Relaxed structures: TaMoSe3Te

One point defect at a time was put into TaMoSe3Te: Mo vacancy (next to 4 Se and 2 Te); Te vacancy; Mo-on-Ta antisite (next to 6 Se). The perfect cell has 24 atoms. Its lattice was held, and the atoms relaxed.

TaMoSe3Te (Pmm2), relaxed in rVV10 (our DFT code):
{"group": "Pmm2", "cell": {"a": 3.479, "b": 13.377, "c": 6.048}, "sites": [["Mo", "1b", 0, 0.5, 0.6641], ["Mo", "1c", 0.5, 0, 0.8167], ["Se", "2g", 0, 0.1288, 0.6732], ["Se", "2g", 0, 0.3747, 0.3351], ["Se", "2h", 0.5, 0.3764, 0.8283], ["Ta", "1a", 0, 0, 0.3565], ["Ta", "1d", 0.5, 0.5, 0.1664], ["Te", "2h", 0.5, 0.1396, 0.1615]]}

TaMoSe3Te (Pmm2), relaxed in optB88-vdW (CP2K):
{"group": "Pmm2", "cell": {"a": 3.474, "b": 13.552, "c": 6.041}, "sites": [["Mo", "1b", 0, 0.5, 0.665], ["Mo", "1c", 0.5, 0, 0.8173], ["Se", "2g", 0, 0.1263, 0.6721], ["Se", "2g", 0, 0.3773, 0.3342], ["Se", "2h", 0.5, 0.3782, 0.8291], ["Ta", "1a", 0, 0, 0.3558], ["Ta", "1d", 0.5, 0.5, 0.1652], ["Te", "2h", 0.5, 0.1379, 0.1629]]}

A neutral Mo vacancy (next to 4 Se and 2 Te) in TaMoSe3Te (Pmm2), 24-atom cell, relaxed in r2SCAN+rVV10 (our DFT code) (doubtful: the cells may differ in a second way, such as a distortion that only some of them made, so their differences needn't come from the stated change):
23
Lattice="-6.8718 0 0 3.4359 0 5.9598 0 13.3178 0" pbc="T T T"
Se -5.156 5.028 1.011
Se -1.72 5.035 1.018
Se -5.16 8.283 1.011
Se -1.732 8.276 1.018
Mo -1.718 13.315 1.19
Se 0.413 1.176 1.799
Se -3.849 12.128 1.801
Mo -3.442 6.653 1.991
Mo -0.006 6.658 1.981
Se -2.982 1.931 2.273
Se -0.458 11.378 2.278
Ta -0.084 0.04 3.907
Se 0.004 5.025 3.949
Se -3.452 8.295 3.949
Ta -3.353 13.27 3.905
Se -3.453 5.026 3.957
Se 0.004 8.277 3.956
Te -1.713 2.103 4.634
Te -1.721 11.208 4.636
Ta -1.731 6.656 4.965
Ta 1.719 6.656 4.967
Te 1.744 1.793 5.082
Te 1.692 11.518 5.084

A neutral Te vacancy in TaMoSe3Te (Pmm2), 24-atom cell, relaxed in r2SCAN+rVV10 (our DFT code) (doubtful: the cells may differ in a second way, such as a distortion that only some of them made, so their differences needn't come from the stated change):
23
Lattice="-6.8718 0 0 3.4359 0 5.9598 0 13.3178 0" pbc="T T T"
Se -5.154 5.037 1.009
Se -1.718 5.027 1.005
Se -5.154 8.264 1.007
Se -1.718 8.278 1
Mo -5.154 0.003 1.109
Mo -1.718 13.314 1.198
Se -3.426 1.705 1.966
Se -0.009 1.705 1.966
Mo -3.427 6.655 1.988
Mo -0.008 6.655 1.988
Se -3.421 11.591 1.968
Se -0.015 11.591 1.968
Ta -3.3 13.29 3.8
Ta -0.136 13.29 3.8
Se -3.437 5.007 3.944
Se 0.001 5.007 3.944
Se -3.438 8.299 3.947
Se 0.002 8.299 3.947
Ta -1.718 6.654 4.942
Ta 1.718 6.652 4.946
Te -1.718 1.874 5.04
Te -1.718 11.408 5.038
Te 1.718 11.669 5

A neutral Te vacancy in TaMoSe3Te (Pmm2), 24-atom cell, relaxed in rVV10 (our DFT code) (doubtful: the cells may differ in a second way, such as a distortion that only some of them made, so their differences needn't come from the stated change):
23
Lattice="-6.9587 0 0 3.4793 0 6.0485 0 13.377 0" pbc="T T T"
Se -5.219 5.03 1.026
Se -1.74 5.016 1.023
Se -5.219 8.323 1.024
Se -1.74 8.338 1.017
Mo -5.219 0.008 1.114
Mo -1.74 0.001 1.211
Se -3.473 1.743 1.991
Se -0.006 1.743 1.991
Mo -3.47 6.681 2.017
Mo -0.009 6.681 2.017
Se -3.468 11.625 1.998
Se -0.011 11.625 1.998
Ta -3.339 13.36 3.858
Ta -0.141 13.36 3.858
Se -3.481 5.001 4.005
Se 0.002 5.001 4.005
Se -3.483 8.353 4.008
Se 0.004 8.353 4.008
Ta -1.74 6.679 5.024
Ta 1.74 6.675 5.031
Te -1.74 1.92 5.11
Te -1.74 11.437 5.106
Te 1.74 11.702 5.07

A neutral Te vacancy in TaMoSe3Te (Pmm2), 24-atom cell, relaxed in optB88-vdW (CP2K) (doubtful: the cells may differ in a second way, such as a distortion that only some of them made, so their differences needn't come from the stated change):
23
Lattice="-6.9485 0 0 3.4743 0 6.0414 0 13.5522 0" pbc="T T T"
Se -5.211 5.125 1.014
Se -1.737 5.109 1.009
Se -5.211 8.408 1.014
Se -1.737 8.424 1.006
Mo -5.211 0.001 1.123
Mo -1.737 0.001 1.222
Se -3.476 1.734 2.007
Se 0.001 1.734 2.007
Mo -3.464 6.77 2.005
Mo -0.01 6.77 2.005
Se -3.462 11.8 2.001
Se -0.013 11.8 2.001
Ta -3.321 13.525 3.85
Ta -0.153 13.525 3.85
Se -3.476 5.103 4.001
Se 0.002 5.103 4.001
Se -3.478 8.431 4.003
Se 0.003 8.431 4.003
Ta -1.737 6.769 5.016
Ta 1.737 6.766 5.024
Te -1.737 1.912 5.106
Te -1.737 11.601 5.103
Te 1.737 11.896 5.06

A neutral Mo-on-Ta antisite (next to 6 Se) in TaMoSe3Te (Pmm2), 24-atom cell, relaxed in r2SCAN+rVV10 (our DFT code):
{"group": "Amm2", "cell": {"a": 13.318, "b": 6.872, "c": 11.92}, "sites": [["Mo", "2a", 0, 0, 0.3409], ["Mo", "2a", 0, 0, 0.8417], ["Mo", "2b", 0.5, 0, 0.6679], ["Mo", "4e", 0.5, 0.2498, 0.4179], ["Se", "4c", 0.3779, 0, 0.3364], ["Se", "4c", 0.3796, 0, 0.8347], ["Se", "8f", 0.1269, 0.2497, 0.4128], ["Se", "8f", 0.3781, 0.2475, 0.5835], ["Ta", "2b", 0.5, 0, 0.1681], ["Ta", "4d", 0, 0.2487, 0.0714], ["Te", "4c", 0.1372, 0, 0.6688], ["Te", "4c", 0.1381, 0, 0.1689]]}

A neutral Mo-on-Ta antisite (next to 6 Se) in TaMoSe3Te (Pmm2), 24-atom cell, relaxed in rVV10 (our DFT code):
{"group": "Amm2", "cell": {"a": 13.377, "b": 6.959, "c": 12.097}, "sites": [["Mo", "2a", 0, 0, 0.3414], ["Mo", "2a", 0, 0, 0.8416], ["Mo", "2b", 0.5, 0, 0.6678], ["Mo", "4e", 0.5, 0.2499, 0.4176], ["Se", "4c", 0.3761, 0, 0.3361], ["Se", "4c", 0.3777, 0, 0.8344], ["Se", "8f", 0.1288, 0.25, 0.4132], ["Se", "8f", 0.3763, 0.2476, 0.5832], ["Ta", "2b", 0.5, 0, 0.168], ["Ta", "4d", 0, 0.2498, 0.0716], ["Te", "4c", 0.1396, 0, 0.669], ["Te", "4c", 0.1397, 0, 0.169]]}

A neutral Mo-on-Ta antisite (next to 6 Se) in TaMoSe3Te (Pmm2), 24-atom cell, relaxed in optB88-vdW (CP2K):
{"group": "Amm2", "cell": {"a": 13.552, "b": 6.949, "c": 12.083}, "sites": [["Mo", "2a", 0, 0, 0.3403], ["Mo", "2a", 0, 0, 0.8417], ["Mo", "2b", 0.5, 0, 0.6681], ["Mo", "4e", 0.5, 0.2498, 0.9176], ["Se", "4c", 0.3781, 0, 0.3358], ["Se", "4c", 0.3793, 0, 0.8346], ["Se", "8f", 0.1262, 0.2495, 0.4137], ["Se", "8f", 0.3785, 0.2482, 0.5836], ["Ta", "2b", 0.5, 0, 0.1681], ["Ta", "4d", 0, 0.2478, 0.0719], ["Te", "4c", 0.1372, 0, 0.6682], ["Te", "4c", 0.1387, 0, 0.1682]]}
